Relaxed structures: BaCaZnBi2

Biaxial strain was applied to BaCaZnBi2 in the (001) plane. Positive strain is tensile. Indices refer to the conventional cell of the ordered crystal (Cmc21). The atoms and the rest of the lattice relaxed, so that the only stress is the imposed one.

BaCaZnBi2 (Cmc21), relaxed in vdW-DF3-opt2 (Quantum ESPRESSO):
{"group": "Cmc2_1", "cell": {"a": 4.78, "b": 18.414, "c": 7.377}, "sites": [["Ba", "4a", 0, 0.2027, 0.9906], ["Bi", "4a", 0, 0.1581, 0.4722], ["Bi", "4a", 0, 0.437, 0.4766], ["Ca", "4a", 0, 0.0115, 0.7068], ["Zn", "4a", 0, 0.4117, 0.8639]]}

BaCaZnBi2 (Cmc21), +0.5% biaxial strain in the (001) plane, relaxed in r2SCAN (our DFT code):
{"group": "Cmc2_1", "cell": {"a": 4.794, "b": 18.694, "c": 7.497}, "sites": [["Ba", "4a", 0, 0.202, 0.5099], ["Bi", "4a", 0, 0.1577, 0.033], ["Bi", "4a", 0, 0.4389, 0.0169], ["Ca", "4a", 0, 0.0141, 0.7931], ["Zn", "4a", 0, 0.4126, 0.637]]}

BaCaZnBi2 (Cmc21), +0.5% biaxial strain in the (001) plane, relaxed in PBEsol (our DFT code):
{"group": "Cmc2_1", "cell": {"a": 4.783, "b": 18.361, "c": 7.334}, "sites": [["Ba", "4a", 0, 0.203, 0.9887], ["Bi", "4a", 0, 0.1574, 0.4689], ["Bi", "4a", 0, 0.4368, 0.4784], ["Ca", "4a", 0, 0.0113, 0.708], ["Zn", "4a", 0, 0.4127, 0.8661]]}

BaCaZnBi2 (Cmc21), +0.5% biaxial strain in the (001) plane, relaxed in vdW-DF3-opt2 (Quantum ESPRESSO):
{"group": "Cmc2_1", "cell": {"a": 4.804, "b": 18.504, "c": 7.351}, "sites": [["Ba", "4a", 0, 0.2027, 0.9888], ["Bi", "4a", 0, 0.1578, 0.4724], ["Bi", "4a", 0, 0.437, 0.4767], ["Ca", "4a", 0, 0.0111, 0.7072], ["Zn", "4a", 0, 0.4119, 0.865]]}

BaCaZnBi2 (Cmc21), +1% biaxial strain in the (001) plane, relaxed in r2SCAN (our DFT code):
{"group": "Cmc2_1", "cell": {"a": 4.818, "b": 18.787, "c": 7.475}, "sites": [["Ba", "4a", 0, 0.2019, 0.9884], ["Bi", "4a", 0, 0.1576, 0.4676], ["Bi", "4a", 0, 0.439, 0.4833], ["Ca", "4a", 0, 0.0138, 0.7072], ["Zn", "4a", 0, 0.4126, 0.8636]]}

BaCaZnBi2 (Cmc21), +1% biaxial strain in the (001) plane, relaxed in PBEsol (our DFT code):
{"group": "Cmc2_1", "cell": {"a": 4.806, "b": 18.452, "c": 7.31}, "sites": [["Ba", "4a", 0, 0.2029, 0.9868], ["Bi", "4a", 0, 0.1571, 0.4692], ["Bi", "4a", 0, 0.4369, 0.4785], ["Ca", "4a", 0, 0.0109, 0.7084], ["Zn", "4a", 0, 0.4128, 0.8672]]}

BaCaZnBi2 (Cmc21), +1% biaxial strain in the (001) plane, relaxed in vdW-DF3-opt2 (Quantum ESPRESSO):
{"group": "Cmc2_1", "cell": {"a": 4.828, "b": 18.596, "c": 7.329}, "sites": [["Ba", "4a", 0, 0.2026, 0.9873], ["Bi", "4a", 0, 0.1574, 0.4726], ["Bi", "4a", 0, 0.437, 0.4767], ["Ca", "4a", 0, 0.0107, 0.7076], ["Zn", "4a", 0, 0.4121, 0.8659]]}

BaCaZnBi2 (Cmc21), +1.5% biaxial strain in the (001) plane, relaxed in r2SCAN (our DFT code):
{"group": "Cmc2_1", "cell": {"a": 4.841, "b": 18.881, "c": 7.454}, "sites": [["Ba", "4a", 0, 0.2017, 0.9869], ["Bi", "4a", 0, 0.1574, 0.4681], ["Bi", "4a", 0, 0.4391, 0.4835], ["Ca", "4a", 0, 0.0135, 0.7074], ["Zn", "4a", 0, 0.4127, 0.8642]]}

BaCaZnBi2 (Cmc21), +1.5% biaxial strain in the (001) plane, relaxed in PBEsol (our DFT code):
{"group": "Cmc2_1", "cell": {"a": 4.83, "b": 18.543, "c": 7.289}, "sites": [["Ba", "4a", 0, 0.2027, 0.9856], ["Bi", "4a", 0, 0.1567, 0.4696], ["Bi", "4a", 0, 0.437, 0.4783], ["Ca", "4a", 0, 0.0105, 0.7087], ["Zn", "4a", 0, 0.4129, 0.8679]]}

BaCaZnBi2 (Cmc21), +1.5% biaxial strain in the (001) plane, relaxed in vdW-DF3-opt2 (Quantum ESPRESSO):
{"group": "Cmc2_1", "cell": {"a": 4.852, "b": 18.688, "c": 7.309}, "sites": [["Ba", "4a", 0, 0.2024, 0.5139], ["Bi", "4a", 0, 0.1571, 0.0271], ["Bi", "4a", 0, 0.4371, 0.0234], ["Ca", "4a", 0, 0.0104, 0.7921], ["Zn", "4a", 0, 0.4121, 0.6334]]}

BaCaZnBi2 (Cmc21), +1.5% biaxial strain in the (001) plane, other dimensions held, relaxed in r2SCAN (our DFT code):
{"group": "Cmc2_1", "cell": {"a": 4.841, "b": 18.881, "c": 7.52}, "sites": [["Ba", "4a", 0, 0.2017, 0.9888], ["Bi", "4a", 0, 0.1573, 0.4667], ["Bi", "4a", 0, 0.4393, 0.4842], ["Ca", "4a", 0, 0.0139, 0.7073], ["Zn", "4a", 0, 0.4128, 0.863]]}

BaCaZnBi2 (Cmc21), +1.5% biaxial strain in the (001) plane, other dimensions held, relaxed in PBEsol (our DFT code):
{"group": "Cmc2_1", "cell": {"a": 4.83, "b": 18.543, "c": 7.362}, "sites": [["Ba", "4a", 0, 0.2027, 0.9872], ["Bi", "4a", 0, 0.1568, 0.4681], ["Bi", "4a", 0, 0.4373, 0.4798], ["Ca", "4a", 0, 0.0112, 0.7086], ["Zn", "4a", 0, 0.413, 0.8665]]}

BaCaZnBi2 (Cmc21), +1.5% biaxial strain in the (001) plane, other dimensions held, relaxed in vdW-DF3-opt2 (Quantum ESPRESSO):
{"group": "Cmc2_1", "cell": {"a": 4.852, "b": 18.688, "c": 7.375}, "sites": [["Ba", "4a", 0, 0.2024, 0.5127], ["Bi", "4a", 0, 0.1573, 0.0282], ["Bi", "4a", 0, 0.4374, 0.0221], ["Ca", "4a", 0, 0.011, 0.7922], ["Zn", "4a", 0, 0.4122, 0.6347]]}
